Relaxed structures: Ti5MoFe6

A uniaxial stress strained Ti5MoFe6 along [100]. Positive strain is tensile. Indices refer to the conventional cell of the ordered crystal (Immm). On the cubic axes of the simpler crystal in which Ti and Mo aren't told apart, [100] is of the type <110>. The atoms and the rest of the lattice relaxed, so that the only stress is the imposed one.

Ti5MoFe6 (Immm), +1.2% uniaxial strain along [100], spin-polarized, relaxed in PBEsol (VASP):
{"group": "Immm", "cell": {"a": 4.183, "b": 5.822, "c": 12.327}, "sites": [["Fe", "4h", 0, 0.2495, 0.5], ["Fe", "8l", 0, 0.2505, 0.1661], ["Mo", "2d", 0, 0.5, 0], ["Ti", "2a", 0, 0, 0], ["Ti", "4i", 0, 0, 0.3335], ["Ti", "4j", 0, 0.5, 0.3327]]}

Ti5MoFe6 (Immm), +2.4% uniaxial strain along [100], spin-polarized, relaxed in PBEsol (VASP):
{"group": "Immm", "cell": {"a": 4.232, "b": 5.809, "c": 12.264}, "sites": [["Fe", "4h", 0, 0.2492, 0.5], ["Fe", "8l", 0, 0.2506, 0.1661], ["Mo", "2d", 0, 0.5, 0], ["Ti", "2a", 0, 0, 0], ["Ti", "4i", 0, 0, 0.3335], ["Ti", "4j", 0, 0.5, 0.3328]]}

Ti5MoFe6 (Immm), +3.6% uniaxial strain along [100], spin-polarized, relaxed in PBEsol (VASP):
{"group": "Immm", "cell": {"a": 4.282, "b": 5.796, "c": 12.206}, "sites": [["Fe", "4h", 0, 0.2489, 0.5], ["Fe", "8l", 0, 0.2507, 0.166], ["Mo", "2d", 0, 0.5, 0], ["Ti", "2a", 0, 0, 0], ["Ti", "4i", 0, 0, 0.3334], ["Ti", "4j", 0, 0.5, 0.3329]]}

Ti5MoFe6 (Immm), +3.6% uniaxial strain along [100], other dimensions held, spin-polarized, relaxed in PBEsol (VASP):
{"group": "Immm", "cell": {"a": 4.282, "b": 5.839, "c": 12.389}, "sites": [["Fe", "4h", 0, 0.2481, 0.5], ["Fe", "8l", 0, 0.2512, 0.1658], ["Mo", "2d", 0, 0.5, 0], ["Ti", "2a", 0, 0, 0], ["Ti", "4i", 0, 0, 0.3334], ["Ti", "4j", 0, 0.5, 0.3329]]}
